Relaxed structures: Mg7In4Sn

One point defect at a time was put into Mg7In4Sn: Mg vacancy (site 4 of 4); In vacancy (site 1 of 2); Mg-on-In antisite (site 1 of 2). The perfect cell has 48 atoms. Its lattice was held, and the atoms relaxed.

Mg7In4Sn (P-3m1), relaxed in r2SCAN:
{"group": "P-3m1", "cell": {"a": 3.344, "c": 28.991}, "sites": [["In", "2d", "1/3", "2/3", 0.6637], ["In", "2d", "1/3", "2/3", 0.9167], ["Mg", "1a", 0, 0, 0], ["Mg", "2c", 0, 0, 0.2539], ["Mg", "2d", "1/3", "2/3", 0.1667], ["Mg", "2d", "1/3", "2/3", 0.4182], ["Sn", "1b", 0, 0, 0.5]]}

Mg7In4Sn (P-3m1), relaxed in PBEsol:
{"group": "P-3m1", "cell": {"a": 3.33, "c": 28.865}, "sites": [["In", "2d", "1/3", "2/3", 0.6642], ["In", "2d", "1/3", "2/3", 0.9168], ["Mg", "1a", 0, 0, 0], ["Mg", "2c", 0, 0, 0.2535], ["Mg", "2d", "1/3", "2/3", 0.1665], ["Mg", "2d", "1/3", "2/3", 0.4178], ["Sn", "1b", 0, 0, 0.5]]}

Mg7In4Sn (P-3m1), relaxed in r2SCAN+D3(BJ):
{"group": "P-3m1", "cell": {"a": 3.316, "c": 28.813}, "sites": [["In", "2d", "1/3", "2/3", 0.6638], ["In", "2d", "1/3", "2/3", 0.9167], ["Mg", "1a", 0, 0, 0], ["Mg", "2c", 0, 0, 0.2538], ["Mg", "2d", "1/3", "2/3", 0.1669], ["Mg", "2d", "1/3", "2/3", 0.4182], ["Sn", "1b", 0, 0, 0.5]]}

A neutral Mg vacancy (site 4 of 4) in Mg7In4Sn (P-3m1), 48-atom cell, relaxed in r2SCAN:
{"group": "P3m1", "cell": {"a": 6.688, "c": 28.991}, "sites": [["In", "1a", 0, 0, 0.6635], ["In", "1a", 0, 0, 0.9167], ["In", "1c", "2/3", "1/3", 0.0835], ["In", "1c", "2/3", "1/3", 0.337], ["In", "3d", 0.1622, 0.3243, 0.3389], ["In", "3d", 0.1666, 0.3332, 0.0835], ["In", "3d", 0.5, 0.0001, 0.9165], ["In", "3d", 0.5011, 0.0022, 0.6628], ["Mg", "1a", 0, 0, 0.1669], ["Mg", "1b", "1/3", "2/3", 0.2553], ["Mg", "1b", "1/3", "2/3", 0.7451], ["Mg", "1b", "1/3", "2/3", 0.9999], ["Mg", "1c", "2/3", "1/3", 0.5786], ["Mg", "1c", "2/3", "1/3", 0.8331], ["Mg", "3d", 0.0004, 0.5002, 0.1673], ["Mg", "3d", 0.1666, 0.3331, 0.5812], ["Mg", "3d", 0.1668, 0.3335, 0.833], ["Mg", "3d", 0.3333, 0.1667, 0.7456], ["Mg", "3d", 0.3337, 0.1669, 0.9999], ["Mg", "3d", 0.334, 0.167, 0.2544], ["Mg", "3d", 0.5016, 0.0031, 0.4194], ["Sn", "1b", "1/3", "2/3", 0.4996], ["Sn", "3d", 0.3193, 0.1597, 0.4986]]}

A neutral Mg vacancy (site 4 of 4) in Mg7In4Sn (P-3m1), 48-atom cell, relaxed in PBEsol:
{"group": "P3m1", "cell": {"a": 6.66, "c": 28.865}, "sites": [["In", "1a", 0, 0, 0.6639], ["In", "1a", 0, 0, 0.9169], ["In", "1c", "2/3", "1/3", 0.0835], ["In", "1c", "2/3", "1/3", 0.3361], ["In", "3d", 0.0001, 0.5001, 0.9167], ["In", "3d", 0.1612, 0.3224, 0.3387], ["In", "3d", 0.1667, 0.3334, 0.0835], ["In", "3d", 0.501, 0.0021, 0.6632], ["Mg", "1a", 0, 0, 0.1667], ["Mg", "1b", "1/3", "2/3", 0.2554], ["Mg", "1b", "1/3", "2/3", 0.7455], ["Mg", "1b", "1/3", "2/3", 0], ["Mg", "1c", "2/3", "1/3", 0.5789], ["Mg", "1c", "2/3", "1/3", 0.8334], ["Mg", "3d", 0.0006, 0.5003, 0.1671], ["Mg", "3d", 0.1663, 0.3326, 0.5815], ["Mg", "3d", 0.1668, 0.3335, 0.8333], ["Mg", "3d", 0.3334, 0.1667, 0.746], ["Mg", "3d", 0.3335, 0.1667, 0.2539], ["Mg", "3d", 0.334, 0.167, 0.0001], ["Mg", "3d", 0.5013, 0.0026, 0.4186], ["Sn", "1b", "1/3", "2/3", 0.4995], ["Sn", "3d", 0.32, 0.16, 0.4981]]}

A neutral Mg vacancy (site 4 of 4) in Mg7In4Sn (P-3m1), 48-atom cell, relaxed in r2SCAN+D3(BJ):
{"group": "P3m1", "cell": {"a": 6.632, "c": 28.813}, "sites": [["In", "1a", 0, 0, 0.6636], ["In", "1a", 0, 0, 0.9166], ["In", "1c", "2/3", "1/3", 0.0835], ["In", "1c", "2/3", "1/3", 0.3368], ["In", "3d", 0.162, 0.3239, 0.339], ["In", "3d", 0.1667, 0.3333, 0.0836], ["In", "3d", 0.5001, 0.0002, 0.9164], ["In", "3d", 0.501, 0.002, 0.6629], ["Mg", "1a", 0, 0, 0.167], ["Mg", "1b", "1/3", "2/3", 0.2553], ["Mg", "1b", "1/3", "2/3", 0.7453], ["Mg", "1b", "1/3", "2/3", 0.9999], ["Mg", "1c", "2/3", "1/3", 0.5787], ["Mg", "1c", "2/3", "1/3", 0.8329], ["Mg", "3d", 0.0004, 0.5002, 0.1674], ["Mg", "3d", 0.1665, 0.3329, 0.5813], ["Mg", "3d", 0.1668, 0.3336, 0.8328], ["Mg", "3d", 0.3334, 0.1667, 0.7458], ["Mg", "3d", 0.3337, 0.1669, 0.9999], ["Mg", "3d", 0.3338, 0.1669, 0.2542], ["Mg", "3d", 0.5015, 0.0029, 0.4193], ["Sn", "1b", "1/3", "2/3", 0.4996], ["Sn", "3d", 0.3195, 0.1597, 0.4984]]}

A neutral In vacancy (site 1 of 2) in Mg7In4Sn (P-3m1), 48-atom cell, relaxed in r2SCAN:
{"group": "P3m1", "cell": {"a": 6.688, "c": 28.991}, "sites": [["In", "1a", 0, 0, 0.9159], ["In", "1c", "2/3", "1/3", 0.083], ["In", "1c", "2/3", "1/3", 0.3366], ["In", "3d", 0.1667, 0.3334, 0.3368], ["In", "3d", 0.1671, 0.3342, 0.083], ["In", "3d", 0.5001, 0.0002, 0.916], ["In", "3d", 0.5005, 0.001, 0.6636], ["Mg", "1a", 0, 0, 0.1665], ["Mg", "1a", 0, 0, 0.4186], ["Mg", "1b", "1/3", "2/3", 0.2541], ["Mg", "1b", "1/3", "2/3", 0.7454], ["Mg", "1b", "1/3", "2/3", 0.9997], ["Mg", "1c", "2/3", "1/3", 0.582], ["Mg", "1c", "2/3", "1/3", 0.832], ["Mg", "3d", 0.0001, 0.5001, 0.1668], ["Mg", "3d", 0.1655, 0.331, 0.5835], ["Mg", "3d", 0.1662, 0.3325, 0.8322], ["Mg", "3d", 0.3319, 0.1659, 0.9994], ["Mg", "3d", 0.3327, 0.1664, 0.7449], ["Mg", "3d", 0.3335, 0.1668, 0.2542], ["Mg", "3d", 0.5001, 0.0001, 0.4189], ["Sn", "1b", "1/3", "2/3", 0.5017], ["Sn", "3d", 0.3307, 0.1654, 0.5008]]}

A neutral In vacancy (site 1 of 2) in Mg7In4Sn (P-3m1), 48-atom cell, relaxed in PBEsol:
{"group": "P3m1", "cell": {"a": 6.66, "c": 28.865}, "sites": [["In", "1a", 0, 0, 0.916], ["In", "1c", "2/3", "1/3", 0.0828], ["In", "1c", "2/3", "1/3", 0.3363], ["In", "3d", 0.1668, 0.3336, 0.3364], ["In", "3d", 0.1669, 0.3339, 0.0828], ["In", "3d", 0.5004, 0.0009, 0.9159], ["In", "3d", 0.5005, 0.001, 0.6641], ["Mg", "1a", 0, 0, 0.1662], ["Mg", "1a", 0, 0, 0.4182], ["Mg", "1b", "1/3", "2/3", 0.2537], ["Mg", "1b", "1/3", "2/3", 0.7461], ["Mg", "1b", "1/3", "2/3", 0.9995], ["Mg", "1c", "2/3", "1/3", 0.5824], ["Mg", "1c", "2/3", "1/3", 0.8317], ["Mg", "3d", 0.0001, 0.5001, 0.1665], ["Mg", "3d", 0.0002, 0.5001, 0.4187], ["Mg", "3d", 0.1648, 0.3295, 0.5844], ["Mg", "3d", 0.1661, 0.3323, 0.8324], ["Mg", "3d", 0.3292, 0.1646, 0.7449], ["Mg", "3d", 0.332, 0.166, 0.9994], ["Mg", "3d", 0.3338, 0.1669, 0.2538], ["Sn", "1b", "1/3", "2/3", 0.5021], ["Sn", "3d", 0.3303, 0.1651, 0.501]]}

A neutral In vacancy (site 1 of 2) in Mg7In4Sn (P-3m1), 48-atom cell, relaxed in r2SCAN+D3(BJ):
{"group": "P3m1", "cell": {"a": 6.632, "c": 28.813}, "sites": [["In", "1a", 0, 0, 0.9158], ["In", "1c", "2/3", "1/3", 0.0831], ["In", "1c", "2/3", "1/3", 0.3365], ["In", "3d", 0.1667, 0.3334, 0.3367], ["In", "3d", 0.1671, 0.3342, 0.0831], ["In", "3d", 0.5, 0.0001, 0.9159], ["In", "3d", 0.5005, 0.001, 0.6636], ["Mg", "1a", 0, 0, 0.1667], ["Mg", "1a", 0, 0, 0.4186], ["Mg", "1b", "1/3", "2/3", 0.254], ["Mg", "1b", "1/3", "2/3", 0.7455], ["Mg", "1b", "1/3", "2/3", 0.9997], ["Mg", "1c", "2/3", "1/3", 0.5819], ["Mg", "1c", "2/3", "1/3", 0.8318], ["Mg", "3d", 0.0001, 0.5, 0.167], ["Mg", "3d", 0.0001, 0.5001, 0.4189], ["Mg", "3d", 0.165, 0.3299, 0.5836], ["Mg", "3d", 0.1661, 0.3323, 0.832], ["Mg", "3d", 0.3318, 0.1659, 0.7449], ["Mg", "3d", 0.332, 0.166, 0.9995], ["Mg", "3d", 0.3335, 0.1668, 0.2541], ["Sn", "1b", "1/3", "2/3", 0.5019], ["Sn", "3d", 0.3308, 0.1654, 0.5007]]}

A neutral Mg-on-In antisite (site 1 of 2) in Mg7In4Sn (P-3m1), 48-atom cell, relaxed in r2SCAN:
{"group": "P3m1", "cell": {"a": 6.688, "c": 28.991}, "sites": [["In", "1a", 0, 0, 0.9172], ["In", "1c", "2/3", "1/3", 0.0834], ["In", "1c", "2/3", "1/3", 0.3358], ["In", "3d", 0.0002, 0.5001, 0.9172], ["In", "3d", 0.1668, 0.3337, 0.3358], ["In", "3d", 0.167, 0.3339, 0.0834], ["In", "3d", 0.5005, 0.001, 0.6637], ["Mg", "1a", 0, 0, 0.1665], ["Mg", "1a", 0, 0, 0.4176], ["Mg", "1a", 0, 0, 0.6644], ["Mg", "1b", "1/3", "2/3", 0.0004], ["Mg", "1b", "1/3", "2/3", 0.2536], ["Mg", "1b", "1/3", "2/3", 0.7459], ["Mg", "1c", "2/3", "1/3", 0.5816], ["Mg", "1c", "2/3", "1/3", 0.8339], ["Mg", "3d", 0.0001, 0.5, 0.4177], ["Mg", "3d", 0.1662, 0.3323, 0.581], ["Mg", "3d", 0.1667, 0.3334, 0.834], ["Mg", "3d", 0.333, 0.1665, 0.0004], ["Mg", "3d", 0.3335, 0.1667, 0.2536], ["Mg", "3d", 0.336, 0.168, 0.7474], ["Mg", "3d", 0.5001, 0.0002, 0.1666], ["Sn", "1b", "1/3", "2/3", 0.4996], ["Sn", "3d", 0.3337, 0.1669, 0.4992]]}

A neutral Mg-on-In antisite (site 1 of 2) in Mg7In4Sn (P-3m1), 48-atom cell, relaxed in PBEsol:
{"group": "P3m1", "cell": {"a": 6.66, "c": 28.865}, "sites": [["In", "1a", 0, 0, 0.9172], ["In", "1c", "2/3", "1/3", 0.0833], ["In", "1c", "2/3", "1/3", 0.3354], ["In", "3d", 0.0001, 0.5001, 0.9172], ["In", "3d", 0.1667, 0.3335, 0.3355], ["In", "3d", 0.1669, 0.3339, 0.0833], ["In", "3d", 0.5004, 0.0008, 0.6642], ["Mg", "1a", 0, 0, 0.1663], ["Mg", "1a", 0, 0, 0.4174], ["Mg", "1a", 0, 0, 0.6647], ["Mg", "1b", "1/3", "2/3", 0.0004], ["Mg", "1b", "1/3", "2/3", 0.2532], ["Mg", "1b", "1/3", "2/3", 0.7464], ["Mg", "1c", "2/3", "1/3", 0.5821], ["Mg", "1c", "2/3", "1/3", 0.8341], ["Mg", "3d", 0, 0.5, 0.1664], ["Mg", "3d", 0.1665, 0.3331, 0.5815], ["Mg", "3d", 0.1668, 0.3335, 0.8341], ["Mg", "3d", 0.3329, 0.1665, 0.0003], ["Mg", "3d", 0.3337, 0.1668, 0.2533], ["Mg", "3d", 0.336, 0.168, 0.7476], ["Mg", "3d", 0.5001, 0.0002, 0.4173], ["Sn", "1b", "1/3", "2/3", 0.4996], ["Sn", "3d", 0.3338, 0.1669, 0.4994]]}

A neutral Mg-on-In antisite (site 1 of 2) in Mg7In4Sn (P-3m1), 48-atom cell, relaxed in r2SCAN+D3(BJ):
{"group": "P3m1", "cell": {"a": 6.632, "c": 28.813}, "sites": [["In", "1a", 0, 0, 0.9172], ["In", "1c", "2/3", "1/3", 0.0834], ["In", "1c", "2/3", "1/3", 0.3358], ["In", "3d", 0.0002, 0.5001, 0.9172], ["In", "3d", 0.1668, 0.3336, 0.3358], ["In", "3d", 0.167, 0.3339, 0.0835], ["In", "3d", 0.5005, 0.001, 0.6637], ["Mg", "1a", 0, 0, 0.1667], ["Mg", "1a", 0, 0, 0.4176], ["Mg", "1a", 0, 0, 0.6644], ["Mg", "1b", "1/3", "2/3", 0.0005], ["Mg", "1b", "1/3", "2/3", 0.2534], ["Mg", "1b", "1/3", "2/3", 0.7461], ["Mg", "1c", "2/3", "1/3", 0.5815], ["Mg", "1c", "2/3", "1/3", 0.8337], ["Mg", "3d", 0.0002, 0.5001, 0.4176], ["Mg", "3d", 0.166, 0.332, 0.581], ["Mg", "3d", 0.1667, 0.3334, 0.8338], ["Mg", "3d", 0.333, 0.1665, 0.0004], ["Mg", "3d", 0.3334, 0.1667, 0.2535], ["Mg", "3d", 0.3356, 0.1678, 0.7475], ["Mg", "3d", 0.5001, 0.0003, 0.1668], ["Sn", "1b", "1/3", "2/3", 0.4997], ["Sn", "3d", 0.3336, 0.1668, 0.4992]]}
